Relaxed structures from a DFT study of Ru on In's site in In2O3 (Ia-3)

They can include metastable forms and reference structures, such as a clean host or a free molecule. Learned potentials proposed many of the starting structures, and made any amorphous part.

A periodic cell (In31O48Ru, charge -1), relaxed in r2SCAN:
80
Lattice="0 0 -10.1568 0 10.1568 0 10.1568 0 0" pbc="T T T"
In 7.638 2.178 -10.14
O 3.651 1.34 -9.201
O 6.503 3.739 -9.188
O 1.434 6.407 -9.191
O 8.791 8.846 -9.222
O 9.217 1.363 -8.848
O 0.958 3.652 -8.82
O 6.051 6.517 -8.824
O 4.092 8.732 -8.818
O 1.311 9.219 -8.796
O 6.406 0.968 -8.724
O 3.731 4.102 -8.737
O 8.814 6.063 -8.735
In 5.076 2.538 -7.964
In 0.018 7.641 -7.982
In 2.855 0.001 -7.648
In 2.194 5.076 -7.62
In 7.276 5.084 -7.625
In 7.977 10.138 -7.643
In 10.156 2.511 -7.304
In 5.072 7.622 -7.28
O 1.339 0.959 -6.506
O 8.82 4.103 -6.52
O 3.739 6.048 -6.507
O 6.417 9.185 -6.507
O 4.102 1.423 -6.427
O 6.046 3.653 -6.419
O 0.97 6.505 -6.422
O 9.187 8.722 -6.41
O 8.732 1.341 -6.065
O 1.422 3.731 -6.056
O 3.638 8.821 -6.056
O 6.503 6.417 -6.05
In 5.077 0 -5.081
In 10.155 -0.001 -5.081
In 2.538 2.194 -5.082
In 7.62 2.878 -5.086
In 5.077 5.078 -5.081
In 10.155 5.078 -5.081
In 2.533 7.277 -5.076
In 7.617 7.962 -5.08
O 6.516 1.335 -4.106
O 3.652 3.74 -4.111
O 8.733 6.424 -4.105
O 1.423 8.815 -4.097
O 0.968 1.433 -3.751
O 3.737 0.97 -3.653
O 9.184 3.651 -3.742
O 6.416 4.109 -3.655
O 4.108 6.504 -3.742
O 6.053 8.734 -3.734
O 8.815 9.197 -3.654
O 1.334 6.053 -3.643
In 5.082 2.534 -2.882
In 10.155 7.645 -2.858
In 2.177 0.017 -2.518
In 7.301 0.001 -2.513
In 2.878 5.074 -2.538
In 7.961 5.078 -2.541
In 10.137 2.516 -2.181
In 5.079 7.618 -2.197
O 8.845 0.938 -1.363
O 1.34 4.094 -1.427
O 6.424 6.054 -1.426
O 3.748 9.188 -1.437
O 6.061 1.424 -1.344
O 4.102 3.639 -1.338
O 9.196 6.504 -1.343
O 0.937 8.792 -1.315
O 8.721 3.748 -0.97
O 3.65 6.418 -0.973
O 6.503 8.817 -0.961
O 1.361 1.31 -0.94
In 5.077 0 -0.002
In 2.51 2.855 -0.003
In -0.001 5.078 -0.003
In 5.077 5.078 -0.003
In 7.644 7.301 -0.003
In 2.514 7.979 -0.022
Ru -0.001 10.154 -0.002

A periodic cell (In31O48Ru, charge -1, atomic moments summing to 1.7 μB), relaxed in r2SCAN:
80
Lattice="0 0 -10.1568 0 10.1568 0 10.1568 0 0" pbc="T T T"
In 2.519 2.865 -10.155
In 7.635 2.18 -10.14
O 3.656 1.341 -9.202
O 6.509 3.738 -9.187
O 1.43 6.426 -9.191
O 8.802 8.852 -9.236
O 9.239 1.346 -8.857
O 0.957 3.657 -8.819
O 6.051 6.518 -8.825
O 4.081 8.734 -8.82
O 1.296 9.24 -8.808
O 6.424 0.969 -8.728
O 3.733 4.106 -8.734
O 8.816 6.069 -8.737
In 5.079 2.542 -7.961
In 0.015 7.634 -7.977
In 2.864 0.006 -7.639
In 2.196 5.08 -7.617
In 7.277 5.086 -7.622
In 7.974 10.136 -7.637
In 0.005 2.52 -7.294
In 5.068 7.62 -7.281
O 1.34 0.958 -6.503
O 8.822 4.103 -6.521
O 3.737 6.05 -6.505
O 6.416 9.184 -6.513
O 4.106 1.425 -6.426
O 6.049 3.653 -6.42
O 0.97 6.51 -6.421
O 9.186 8.724 -6.424
O 8.734 1.339 -6.075
O 1.424 3.734 -6.053
O 6.501 6.417 -6.053
O 3.636 8.823 -6.055
In 5.077 0 -5.081
In 10.155 0 -5.081
In 2.542 2.198 -5.08
In 7.619 2.877 -5.09
In 5.077 5.078 -5.081
In 10.155 5.078 -5.081
In 2.535 7.279 -5.072
In 7.612 7.958 -5.082
O 6.518 1.333 -4.106
O 3.653 3.739 -4.109
O 8.73 6.423 -4.109
O 1.42 8.817 -4.086
O 0.969 1.432 -3.738
O 9.184 3.646 -3.741
O 6.417 4.106 -3.656
O 4.106 6.503 -3.742
O 6.049 8.731 -3.735
O 8.814 9.198 -3.659
O 3.739 0.972 -3.649
O 1.332 6.053 -3.641
In 5.087 2.537 -2.88
In 10.15 7.636 -2.867
In 2.18 0.02 -2.525
In 2.877 5.07 -2.54
In 7.958 5.076 -2.545
In 7.291 10.15 -2.522
In 10.139 2.522 -2.185
In 5.075 7.614 -2.2
O 8.858 0.916 -1.354
O 1.339 4.087 -1.425
O 6.422 6.05 -1.428
O 3.73 9.187 -1.434
O 6.073 1.422 -1.342
O 4.104 3.638 -1.336
O 9.197 6.499 -1.343
O 0.915 8.81 -1.305
O 8.724 3.73 -0.971
O 3.645 6.418 -0.974
O 6.498 8.816 -0.96
O 1.352 1.304 -0.926
In 5.077 0 -0.003
Ru 10.155 0 -0.003
In 5.077 5.078 -0.003
In 10.155 5.078 -0.003
In 7.635 7.291 -0.007
In 2.519 7.976 -0.022

A periodic cell (In31O48Ru, charge +1, atomic moments summing to 1.9 μB), relaxed in r2SCAN:
80
Lattice="0 0 -10.1568 0 10.1568 0 10.1568 0 0" pbc="T T T"
In 7.618 2.19 -10.142
In 2.528 2.879 -10.135
O 8.83 8.885 -9.294
O 3.669 1.349 -9.205
O 6.514 3.742 -9.185
O 1.424 6.45 -9.19
O 9.29 1.325 -8.886
O 0.953 3.671 -8.81
O 6.048 6.526 -8.828
O 4.06 8.742 -8.813
O 1.27 9.292 -8.835
O 6.448 0.969 -8.733
O 3.732 4.115 -8.73
O 8.809 6.095 -8.745
In 5.084 2.552 -7.958
In 0.015 7.618 -7.968
In 2.878 0.024 -7.63
In 2.2 5.085 -7.607
In 7.274 5.097 -7.62
In 7.965 10.141 -7.621
In 0.022 2.53 -7.28
In 5.058 7.617 -7.278
O 1.348 0.954 -6.489
O 8.824 4.108 -6.528
O 3.733 6.052 -6.497
O 9.187 8.731 -6.452
O 6.414 9.182 -6.517
O 4.113 1.429 -6.426
O 6.051 3.661 -6.425
O 0.973 6.514 -6.417
O 8.742 1.346 -6.096
O 6.494 6.422 -6.055
O 3.63 8.826 -6.052
O 1.428 3.733 -6.044
In 5.077 0 -5.081
In 10.156 -0.001 -5.081
In 2.551 2.201 -5.074
In 7.616 2.881 -5.1
In 5.077 5.078 -5.081
In 10.155 5.078 -5.081
In 2.539 7.275 -5.062
In 7.603 7.955 -5.088
O 6.524 1.331 -4.11
O 3.66 3.734 -4.107
O 8.726 6.423 -4.117
O 1.413 8.81 -4.065
O 0.968 1.425 -3.709
O 9.181 3.642 -3.745
O 6.421 4.104 -3.664
O 4.103 6.495 -3.737
O 6.041 8.727 -3.736
O 8.807 9.202 -3.673
O 3.741 0.974 -3.644
O 1.33 6.048 -3.633
In 5.096 2.539 -2.884
In 10.131 7.626 -2.882
In 7.954 5.071 -2.555
In 2.189 0.015 -2.541
In 2.88 5.058 -2.543
In 7.276 10.132 -2.532
In 10.139 2.538 -2.193
In 5.071 7.604 -2.204
O 1.345 4.061 -1.417
O 6.422 6.042 -1.432
O 9.201 6.486 -1.351
O 3.707 9.187 -1.429
O 8.884 0.864 -1.327
O 6.094 1.414 -1.349
O 4.106 3.63 -1.333
O 0.865 8.831 -1.276
O 8.73 3.707 -0.972
O 3.641 6.414 -0.977
O 6.486 8.808 -0.957
O 1.324 1.272 -0.867
Ru -0.001 0.001 -0.003
In 5.077 0 -0.003
In 5.077 5.078 -0.003
In 10.155 5.078 -0.003
In 7.626 7.277 -0.027
In 2.537 7.966 -0.019

A periodic cell (In31O48Ru, charge +3, atomic moments summing to 2 μB), relaxed in r2SCAN:
80
Lattice="0 0 -10.1568 0 10.1568 0 10.1568 0 0" pbc="T T T"
In 7.598 2.199 -10.148
In 2.549 2.902 -10.113
O 8.846 8.927 -9.379
O 3.684 1.357 -9.205
O 6.521 3.748 -9.186
O 1.413 6.493 -9.184
O 9.355 1.31 -8.92
O 1.236 9.373 -8.857
O 0.954 3.689 -8.802
O 8.807 6.12 -8.758
O 6.043 6.532 -8.834
O 4.036 8.757 -8.808
O 6.483 0.972 -8.744
O 3.738 4.124 -8.718
In 0.01 7.601 -7.957
In 5.091 2.567 -7.949
In 2.897 0.044 -7.609
In 7.954 0 -7.603
In 2.21 5.089 -7.591
In 7.277 5.11 -7.616
In 0.042 2.546 -7.263
In 5.048 7.614 -7.281
O 1.357 0.956 -6.467
O 8.83 4.112 -6.532
O 3.73 6.059 -6.489
O 9.183 8.74 -6.5
O 6.413 9.183 -6.521
O 4.125 1.439 -6.423
O 6.06 3.669 -6.429
O 0.972 6.518 -6.413
O 8.758 1.351 -6.114
O 6.485 6.425 -6.061
O 1.435 3.735 -6.032
O 3.627 8.832 -6.048
In 5.077 0 -5.081
In 2.567 2.211 -5.067
In 7.612 2.877 -5.109
In 5.077 5.078 -5.081
In 10.155 5.079 -5.082
In 2.542 7.279 -5.053
In 7.587 7.945 -5.094
In 10.155 10.155 -5.082
O 6.527 1.324 -4.114
O 3.669 3.731 -4.1
O 8.719 6.421 -4.129
O 1.397 8.804 -4.049
O 0.97 1.415 -3.66
O 9.181 3.639 -3.749
O 6.424 4.096 -3.673
O 4.094 6.486 -3.734
O 6.029 8.717 -3.739
O 8.797 9.201 -3.693
O 3.741 0.973 -3.641
O 1.324 6.044 -3.63
In 5.106 2.542 -2.881
In 10.113 7.61 -2.899
In 7.944 5.069 -2.571
In 7.256 10.112 -2.554
In 2.201 10.154 -2.559
In 2.878 5.046 -2.545
In 10.144 2.557 -2.205
In 5.063 7.588 -2.213
O 6.117 1.399 -1.354
O 1.347 4.036 -1.404
O 6.416 6.032 -1.443
O 9.2 6.467 -1.359
O 3.673 9.183 -1.419
O 8.918 0.783 -1.303
O 4.111 3.624 -1.327
O 0.801 8.849 -1.242
O 8.74 3.663 -0.979
O 3.633 6.408 -0.976
O 6.471 8.8 -0.957
O 1.309 1.229 -0.781
Ru 0 0.003 0
In 5.077 0 -0.003
In 5.077 5.078 -0.003
In 10.155 5.077 -0.002
In 7.605 7.254 -0.048
In 2.556 7.957 -0.015

A periodic cell (In31O48Ru, charge -3), relaxed in r2SCAN:
80
Lattice="0 0 -10.1568 0 10.1568 0 10.1568 0 0" pbc="T T T"
In 7.644 2.175 -10.147
O 3.649 1.326 -9.202
O 6.507 3.731 -9.193
O 1.442 6.392 -9.197
O 8.78 8.829 -9.192
O 9.188 1.373 -8.842
O 0.965 3.641 -8.832
O 6.06 6.508 -8.83
O 4.106 8.721 -8.832
O 1.326 9.18 -8.784
O 6.401 0.962 -8.724
O 3.737 4.092 -8.742
O 8.826 6.047 -8.736
In 5.076 2.529 -7.966
In 0.021 7.636 -7.984
In 2.848 10.143 -7.655
In 2.201 5.067 -7.629
In 7.285 5.072 -7.63
In 7.978 10.135 -7.648
In 10.151 2.503 -7.319
In 5.08 7.616 -7.29
O 1.335 0.957 -6.518
O 8.824 4.093 -6.521
O 3.745 6.042 -6.517
O 6.422 9.179 -6.512
O 4.101 1.416 -6.43
O 6.051 3.642 -6.422
O 0.974 6.498 -6.428
O 9.192 8.711 -6.406
O 8.731 1.327 -6.059
O 1.424 3.728 -6.066
O 6.512 6.408 -6.056
O 3.646 8.816 -6.065
In 2.539 2.193 -5.091
In 7.625 2.868 -5.087
In 0.003 5.073 -5.086
In 5.081 5.071 -5.087
In 2.537 7.277 -5.086
In 7.624 7.953 -5.081
In 0.003 10.15 -5.086
In 5.081 10.15 -5.087
O 6.516 1.329 -4.106
O 3.651 3.737 -4.117
O 8.737 6.417 -4.106
O 1.432 8.818 -4.111
O 0.971 1.434 -3.767
O 4.111 6.502 -3.751
O 3.74 0.965 -3.66
O 9.188 3.647 -3.746
O 6.417 4.102 -3.656
O 1.338 6.052 -3.651
O 6.061 8.729 -3.742
O 8.827 9.189 -3.654
In 5.082 2.528 -2.882
In 0.009 7.643 -2.853
In 2.183 0.012 -2.522
In 7.315 0.001 -2.516
In 2.876 5.071 -2.543
In 7.961 5.078 -2.545
In 10.142 2.509 -2.189
In 5.086 7.614 -2.207
O 8.837 0.966 -1.387
O 1.335 4.098 -1.437
O 6.426 6.053 -1.43
O 3.761 9.182 -1.448
O 6.055 1.422 -1.341
O 4.101 3.637 -1.343
O 9.197 6.505 -1.34
O 0.973 8.77 -1.332
O 1.382 1.318 -0.979
O 8.719 3.753 -0.976
O 3.655 6.412 -0.979
O 6.513 8.818 -0.97
In 2.511 2.84 -0.015
In 0.003 5.072 -0.008
In 5.082 5.071 -0.009
In 7.651 7.306 -0.001
In 2.517 7.969 -0.025
Ru 0.005 10.148 -0.01
In 5.081 10.15 -0.008

A periodic cell (In31O48Ru, atomic moments summing to 1 μB), relaxed in r2SCAN:
80
Lattice="0 0 -10.1568 0 10.1568 0 10.1568 0 0" pbc="T T T"
In 7.63 2.181 -10.143
O 3.655 1.347 -9.201
O 6.507 3.741 -9.187
O 1.427 6.43 -9.192
O 8.797 8.859 -9.239
O 9.24 1.357 -8.856
O 0.957 3.665 -8.818
O 6.046 6.52 -8.825
O 4.078 8.739 -8.818
O 1.294 9.253 -8.803
O 6.419 0.972 -8.728
O 3.728 4.111 -8.736
O 8.81 6.074 -8.738
In 5.076 2.548 -7.963
In 0.012 7.638 -7.981
In 2.86 0.01 -7.639
In 2.194 5.085 -7.617
In 7.272 5.091 -7.622
In 7.968 10.139 -7.635
In 0.004 2.523 -7.294
In 5.063 7.623 -7.281
O 1.339 0.962 -6.497
O 8.818 4.109 -6.52
O 3.734 6.052 -6.504
O 6.411 9.186 -6.511
O 4.102 1.429 -6.428
O 6.045 3.658 -6.421
O 0.966 6.513 -6.423
O 9.184 8.729 -6.428
O 8.73 1.344 -6.078
O 1.421 3.736 -6.054
O 6.496 6.422 -6.051
O 3.636 8.825 -6.052
In 5.074 0.004 -5.081
In 10.152 0.004 -5.081
In 2.537 2.201 -5.078
In 7.617 2.881 -5.09
In 5.074 5.082 -5.081
In 10.152 5.082 -5.081
In 2.531 7.281 -5.073
In 7.61 7.963 -5.084
O 6.513 1.338 -4.109
O 3.651 3.742 -4.111
O 8.727 6.427 -4.109
O 1.418 8.818 -4.086
O 3.734 0.976 -3.65
O 0.965 1.434 -3.735
O 9.181 3.65 -3.74
O 6.415 4.111 -3.659
O 4.103 6.506 -3.741
O 6.046 8.736 -3.734
O 8.809 9.201 -3.666
O 1.33 6.055 -3.643
In 5.085 2.541 -2.882
In 10.143 7.641 -2.868
In 2.177 0.022 -2.526
In 2.875 5.073 -2.54
In 7.955 5.077 -2.546
In 7.29 10.153 -2.522
In 10.137 2.525 -2.184
In 5.072 7.616 -2.199
O 8.857 0.911 -1.358
O 1.338 4.088 -1.425
O 6.42 6.053 -1.427
O 3.728 9.192 -1.434
O 6.07 1.424 -1.345
O 4.103 3.644 -1.339
O 9.191 6.498 -1.346
O 0.907 8.804 -1.306
O 8.723 3.733 -0.969
O 3.642 6.423 -0.975
O 6.492 8.817 -0.961
O 1.35 1.305 -0.922
In 5.074 0.004 -0.003
In 2.516 2.867 0.001
In 5.074 5.082 -0.003
In 10.153 5.083 -0.004
In 7.633 7.297 -0.008
In 2.517 7.983 -0.02
Ru 10.154 10.155 -0.005

A periodic cell (In31O48Ru, charge +2, atomic moments summing to 2.9 μB), relaxed in r2SCAN:
80
Lattice="0 0 -10.1568 0 10.1568 0 10.1568 0 0" pbc="T T T"
In 7.604 2.202 -10.149
In 2.545 2.899 -10.12
O 8.848 8.905 -9.345
O 3.678 1.354 -9.206
O 6.518 3.746 -9.185
O 1.415 6.476 -9.187
O 9.342 1.308 -8.908
O 1.249 9.343 -8.851
O 0.952 3.679 -8.805
O 8.805 6.111 -8.755
O 6.043 6.531 -8.832
O 4.045 8.753 -8.809
O 6.475 0.972 -8.743
O 3.735 4.124 -8.721
In 5.09 2.563 -7.953
In 0.009 7.605 -7.958
In 2.898 0.039 -7.612
In 2.205 5.091 -7.596
In 7.273 5.104 -7.618
In 7.954 10.146 -7.608
In 0.037 2.547 -7.261
In 5.051 7.614 -7.277
O 1.353 0.953 -6.48
O 8.828 4.112 -6.533
O 3.732 6.056 -6.493
O 9.183 8.74 -6.478
O 6.409 9.182 -6.522
O 4.123 1.437 -6.423
O 6.056 3.666 -6.426
O 0.973 6.519 -6.413
O 8.752 1.35 -6.114
O 6.489 6.423 -6.06
O 1.437 3.736 -6.035
O 3.625 8.829 -6.047
In 5.077 -0.001 -5.081
In 10.156 -0.001 -5.081
In 2.562 2.206 -5.068
In 7.614 2.882 -5.107
In 5.077 5.078 -5.081
In 10.155 5.078 -5.081
In 2.541 7.274 -5.055
In 7.592 7.95 -5.093
O 6.53 1.327 -4.115
O 3.665 3.733 -4.102
O 8.717 6.42 -4.127
O 1.402 8.806 -4.048
O 0.971 1.415 -3.683
O 9.181 3.638 -3.749
O 6.423 4.099 -3.669
O 4.099 6.49 -3.735
O 6.031 8.719 -3.739
O 8.801 9.203 -3.682
O 3.745 0.974 -3.64
O 1.326 6.044 -3.628
In 5.104 2.541 -2.884
In 10.116 7.609 -2.901
In 2.2 0.01 -2.554
In 7.949 5.066 -2.566
In 2.881 5.052 -2.544
In 7.257 10.117 -2.55
In 10.145 2.552 -2.204
In 5.065 7.593 -2.209
O 6.11 1.403 -1.353
O 1.349 4.046 -1.406
O 6.419 6.032 -1.44
O 9.202 6.477 -1.357
O 3.68 9.184 -1.418
O 8.905 0.813 -1.311
O 4.111 3.625 -1.33
O 0.812 8.849 -1.254
O 8.74 3.681 -0.975
O 3.637 6.41 -0.976
O 6.476 8.802 -0.955
O 1.307 1.251 -0.816
In 5.077 0 -0.003
Ru 10.155 0 -0.003
In 5.077 5.078 -0.002
In 10.156 5.078 -0.003
In 7.608 7.258 -0.041
In 2.55 7.955 -0.013

A periodic cell (In31O48Ru, charge -1, atomic moments summing to 1.7 μB), relaxed in r2SCAN:
80
Lattice="0 0 -10.1568 0 10.1568 0 10.1568 0 0" pbc="T T T"
In 5.066 0.021 -10.153
In 7.619 7.287 -10.153
In 0.035 0.011 -10.14
In 2.524 2.876 -10.147
In 2.556 7.975 -10.139
O 6.495 3.74 -9.184
O 1.425 6.42 -9.188
O 8.767 8.823 -9.189
O 3.561 1.296 -9.138
O 9.195 1.426 -8.816
O 0.959 3.662 -8.821
O 6.024 6.526 -8.827
O 4.093 8.84 -8.76
O 6.42 0.98 -8.736
O 3.734 4.096 -8.73
O 8.806 6.057 -8.729
O 1.417 9.19 -8.707
In 5.058 2.517 -7.957
In 0.024 7.626 -7.962
In 7.962 -0.001 -7.62
In 2.195 5.078 -7.619
In 7.264 5.077 -7.62
Ru 2.886 10.155 -7.622
In 0.025 2.527 -7.276
In 5.059 7.638 -7.284
O 1.412 0.966 -6.529
O 4.095 1.32 -6.477
O 8.807 4.097 -6.512
O 3.734 6.062 -6.509
O 6.42 9.177 -6.502
O 6.024 3.629 -6.415
O 0.96 6.493 -6.418
O 9.193 8.728 -6.424
O 8.764 1.331 -6.05
O 6.496 6.415 -6.057
O 3.558 8.861 -6.107
O 1.427 3.737 -6.049
In 2.555 2.178 -5.103
In 7.619 2.869 -5.087
In 5.074 5.082 -5.082
In 10.148 5.07 -5.081
In 2.524 7.279 -5.092
In 7.622 7.954 -5.082
In 0.034 10.145 -5.1
In 5.067 10.135 -5.087
O 6.503 1.331 -4.119
O 3.653 3.732 -4.122
O 8.727 6.414 -4.11
O 1.429 8.81 -4.096
O 0.977 1.422 -3.754
O 3.746 0.966 -3.661
O 9.181 3.648 -3.743
O 6.415 4.107 -3.658
O 1.332 6.046 -3.655
O 4.099 6.511 -3.745
O 6.043 8.722 -3.744
O 8.822 9.189 -3.662
In 5.077 2.539 -2.886
In 10.154 7.622 -2.873
In 2.203 0 -2.541
In 7.282 -0.001 -2.541
In 2.875 5.077 -2.543
In 7.953 5.078 -2.542
In 10.155 2.534 -2.21
In 5.079 7.615 -2.197
O 8.822 0.968 -1.421
O 1.333 4.111 -1.426
O 6.415 6.047 -1.427
O 3.746 9.187 -1.426
O 6.043 1.431 -1.339
O 4.097 3.644 -1.338
O 9.181 6.51 -1.34
O 0.976 8.734 -1.326
O 1.429 1.345 -0.987
O 8.726 3.741 -0.975
O 3.653 6.422 -0.963
O 6.504 8.825 -0.962
In 7.622 2.201 0
In 5.074 5.073 -0.003
In 10.147 5.085 -0.002

A periodic cell (In31O48Ru, charge +1, atomic moments summing to 1.9 μB), relaxed in r2SCAN:
80
Lattice="0 0 -10.1568 0 10.1568 0 10.1568 0 0" pbc="T T T"
In 0.018 0.025 -10.153
In 7.625 7.285 -10.154
In 2.55 7.979 -10.151
O 6.496 3.743 -9.187
O 1.425 6.462 -9.178
O 8.786 8.823 -9.186
O 3.538 1.284 -9.114
O 9.188 1.424 -8.819
O 0.958 3.681 -8.821
O 6.018 6.531 -8.827
O 6.411 0.981 -8.741
O 3.731 4.09 -8.737
O 8.803 6.057 -8.73
O 4.079 8.877 -8.717
O 1.44 9.252 -8.64
In 5.074 2.541 -7.969
In 0.004 7.613 -7.944
In 7.962 -0.001 -7.62
In 2.193 5.078 -7.62
In 7.265 5.078 -7.62
Ru 2.924 10.155 -7.618
In 0.004 2.542 -7.296
In 5.073 7.615 -7.271
O 1.44 0.905 -6.598
O 4.079 1.278 -6.524
O 8.803 4.098 -6.51
O 3.731 6.065 -6.501
O 6.411 9.174 -6.499
O 6.018 3.624 -6.412
O 0.958 6.474 -6.419
O 9.187 8.73 -6.421
O 8.786 1.332 -6.055
O 1.426 3.694 -6.061
O 6.496 6.412 -6.053
O 3.538 8.871 -6.125
In 2.55 2.176 -5.088
In 7.626 2.869 -5.086
In 5.08 5.083 -5.071
In 10.148 5.058 -5.078
In 2.51 7.259 -5.083
In 7.624 7.946 -5.074
In 0.018 10.13 -5.088
In 5.081 10.125 -5.07
O 6.5 1.331 -4.13
O 3.654 3.727 -4.127
O 8.734 6.412 -4.109
O 1.432 8.805 -4.095
O 0.977 1.413 -3.773
O 3.742 0.959 -3.682
O 9.183 3.643 -3.744
O 6.422 4.107 -3.66
O 1.331 6.035 -3.656
O 4.096 6.514 -3.742
O 6.042 8.718 -3.736
O 8.819 9.18 -3.655
In 5.083 2.545 -2.895
In 0 7.612 -2.87
In 2.2 -0.001 -2.542
In 7.282 -0.001 -2.542
In 2.874 5.078 -2.541
In 7.96 5.078 -2.542
In 0 2.542 -2.213
In 5.082 7.611 -2.188
O 8.819 0.974 -1.429
O 1.331 4.119 -1.428
O 6.422 6.049 -1.423
O 3.742 9.196 -1.402
O 6.043 1.436 -1.348
O 4.097 3.641 -1.341
O 9.183 6.513 -1.339
O 0.977 8.742 -1.31
O 1.433 1.35 -0.988
O 8.734 3.744 -0.975
O 3.654 6.429 -0.956
O 6.5 8.825 -0.953
In 5.08 0.031 -0.013
In 7.625 2.21 -0.01
In 2.511 2.896 0
In 5.08 5.073 -0.011
In 10.148 5.097 -0.006

A periodic cell (In31O48Ru, charge +3, atomic moments summing to 1.9 μB), relaxed in r2SCAN:
80
Lattice="0 0 -10.1568 0 10.1568 0 10.1568 0 0" pbc="T T T"
O 6.498 3.731 -9.172
O 1.421 6.497 -9.16
O 8.81 8.813 -9.178
O 3.423 1.159 -8.98
O 6.024 6.512 -8.854
O 9.182 1.414 -8.828
O 0.957 3.7 -8.823
O 6.374 0.974 -8.73
O 3.729 4.014 -8.726
O 8.798 6.042 -8.736
O 4.054 8.854 -8.724
O 1.478 9.291 -8.599
In 5.119 2.554 -7.921
In 10.108 7.565 -7.918
Ru 2.853 -0.001 -7.62
In 7.965 -0.001 -7.62
In 2.203 5.078 -7.62
In 7.266 5.078 -7.62
In 10.108 2.59 -7.32
In 5.117 7.603 -7.32
O 1.478 0.865 -6.64
O 4.053 1.302 -6.518
O 8.797 4.114 -6.504
O 3.729 6.141 -6.514
O 6.373 9.183 -6.51
O 6.023 3.644 -6.385
O 0.957 6.454 -6.417
O 9.181 8.74 -6.411
O 3.423 8.995 -6.26
O 8.81 1.341 -6.062
O 1.422 3.658 -6.079
O 6.497 6.425 -6.067
In 5.134 0.034 -5.073
In 7.639 2.889 -5.07
In 5.096 5.111 -5.057
In 10.145 5.051 -5.068
In 2.482 7.229 -5.071
In 7.616 7.937 -5.062
In 2.565 2.216 -5.05
In 10.13 10.133 -5.04
O 6.53 1.35 -4.115
O 3.67 3.754 -4.116
O 8.736 6.411 -4.11
O 1.461 8.813 -4.121
O 0.995 1.401 -3.775
O 4.085 6.542 -3.758
O 6.028 8.738 -3.755
O 3.763 0.962 -3.7
O 9.197 3.641 -3.743
O 6.425 4.116 -3.652
O 1.327 6.032 -3.651
O 8.819 9.165 -3.635
In 5.103 2.558 -2.881
In 0.002 7.604 -2.868
In 2.233 -0.001 -2.542
In 7.281 -0.001 -2.541
In 2.876 5.078 -2.542
In 7.968 5.077 -2.541
In 0.002 2.551 -2.215
In 5.103 7.598 -2.202
O 8.819 0.989 -1.448
O 1.327 4.123 -1.433
O 6.425 6.039 -1.431
O 3.763 9.193 -1.385
O 6.028 1.417 -1.328
O 4.085 3.615 -1.325
O 9.197 6.515 -1.34
O 0.994 8.754 -1.309
O 1.461 1.342 -0.962
O 8.737 3.745 -0.973
O 3.67 6.402 -0.967
O 6.53 8.805 -0.967
In 10.13 0.022 -0.043
In 7.617 2.219 -0.021
In 2.483 2.926 -0.013
In 5.097 5.044 -0.025
In 10.144 5.104 -0.015
In 7.638 7.266 -0.013
In 2.565 7.939 -0.034
In 5.134 10.122 -0.01

A periodic cell (In31O48Ru, charge -3), relaxed in r2SCAN:
80
Lattice="0 0 -10.1568 0 10.1568 0 10.1568 0 0" pbc="T T T"
In 7.617 7.29 -10.152
In 0.052 0.002 -10.129
In 2.565 7.975 -10.129
O 3.58 1.346 -9.208
O 6.503 3.738 -9.194
O 1.438 6.394 -9.197
O 8.752 8.824 -9.193
O 9.197 1.424 -8.819
O 0.961 3.65 -8.83
O 6.036 6.521 -8.823
O 4.131 8.816 -8.787
O 6.427 0.979 -8.742
O 3.742 4.116 -8.736
O 8.815 6.055 -8.731
O 1.395 9.156 -8.734
In 5.043 2.506 -7.971
In 0.042 7.632 -7.97
In 2.2 5.073 -7.624
In 7.271 5.071 -7.625
Ru 2.928 10.152 -7.623
In 7.957 10.151 -7.626
In 0.044 2.511 -7.28
In 5.046 7.639 -7.278
O 1.401 0.985 -6.519
O 4.136 1.328 -6.461
O 8.815 4.085 -6.521
O 3.742 6.032 -6.511
O 6.43 9.169 -6.504
O 6.034 3.623 -6.428
O 0.961 6.494 -6.42
O 9.196 8.72 -6.43
O 8.754 1.32 -6.055
O 6.506 6.404 -6.058
O 1.436 3.752 -6.05
O 3.583 8.8 -6.038
In 2.566 2.171 -5.12
In 7.617 2.855 -5.099
In 5.08 5.067 -5.093
In 10.151 5.066 -5.091
In 2.53 7.266 -5.081
In 7.627 7.949 -5.091
In 0.053 10.142 -5.12
In 5.056 10.112 -5.092
O 6.507 1.319 -4.12
O 3.655 3.723 -4.126
O 8.729 6.407 -4.114
O 1.417 8.806 -4.094
O 0.979 1.425 -3.758
O 9.181 3.643 -3.751
O 3.749 0.959 -3.652
O 6.42 4.096 -3.664
O 1.331 6.04 -3.651
O 4.114 6.482 -3.737
O 6.053 8.709 -3.747
O 8.826 9.188 -3.673
In 5.08 2.529 -2.892
In 10.152 7.623 -2.873
In 2.881 5.073 -2.546
In 7.952 5.072 -2.547
In 2.199 10.149 -2.547
In 7.289 10.149 -2.546
In 10.152 2.522 -2.219
In 5.08 7.614 -2.201
O 8.825 0.958 -1.419
O 4.113 3.66 -1.355
O 1.332 4.107 -1.438
O 6.419 6.045 -1.431
O 3.748 9.182 -1.442
O 6.053 1.431 -1.347
O 9.18 6.504 -1.342
O 0.978 8.719 -1.334
O 1.418 1.338 -1.002
O 8.729 3.737 -0.982
O 3.656 6.421 -0.964
O 6.505 8.825 -0.971
In 5.055 0.031 0.001
In 7.627 2.194 -0.002
In 2.528 2.878 -0.011
In 5.08 5.076 -0.001
In 10.151 5.079 -0.003
